Computed properties of Zr4Si4Te2SeS (Ama2)

Zr4Si4Te2SeS was built from Zr2Si2TeSe (P4mm) by replacing 50% of the Se by S in an ordered pattern, then rearranging the S and Te atoms into a pattern of space group Ama2.

PBEsol: plane-wave DFT (VASP), gave the structure
MACE-MPA-0: machine-learned potential, relaxed for itself
TASK: meta-GGA DFT (VASP), at the PBEsol geometry

Computing times, on virtual CPUs of a shared Intel Xeon server
Method | k-points | One run
PBEsol (VASP) | 5×5×5 | 3.3 min on 6 CPUs
r2SCAN (VASP) | 5×5×5 | 5.4 min on 8 CPUs
TASK (VASP) | 5×5×5 | 4.3 min on 8 CPUs
MACE-MPA-0 | n/a | under 1 s on 1 CPU
One run is the wall time to compute the 24-atom cell from scratch, at fixed geometry with those k-points, plus any analysis of its bands, orbitals and charges, which differs between methods.

The formation energy's elemental references include the S8 molecule. TASK is a meta-GGA for band gaps, whose exchange depends strongly on the kinetic energy density, with LDA correlation. The density of states is a broadened average over interpolated bands, and can be 20% or more from the value at the Fermi level itself.

Method | Formation energy (eV/atom) | Volume per atom (Å³) | Bulk modulus (GPa) | Density of states within 0.4 eV of E_F (states/eV per atom)
PBEsol | −1.047 | 19.29 | n/a | 0.19
MACE-MPA-0 | −0.961 | 20.85 | 72 | n/a
TASK | n/a | n/a | n/a | 0.15

It has no band gap in PBEsol, and the states at the Fermi level are mainly Zr d.

At 0 K, MACE-MPA-0 finds no imaginary vibration at the zone centre. In PBEsol another ordering, of space group I4mm, lies 2 meV/atom lower.

data_Zr4Si4Te2SeS
_symmetry_space_group_name_H-M 'Ama2'
_symmetry_Int_Tables_number 40
_cell_length_a 7.207
_cell_length_b 7.229
_cell_length_c 17.769
_cell_angle_alpha 90
_cell_angle_beta 90
_cell_angle_gamma 90
loop_
_atom_site_label
_atom_site_fract_x
_atom_site_fract_y
_atom_site_fract_z
Si1 0.25 0.0003 0.8834
Si2 0.25 0.0002 0.3764
Si3 0.0001 0.249 0.8799
Te1 0.25 0.2603 0.0732
Se1 0.25 0.2428 0.5599
Zr1 0 0 0.4965
Zr2 0 0 0.0033
Zr3 0.25 0.2671 0.2598
Zr4 0.25 0.2335 0.7592
S1 0 0 0.7087
Te2 0 0 0.1914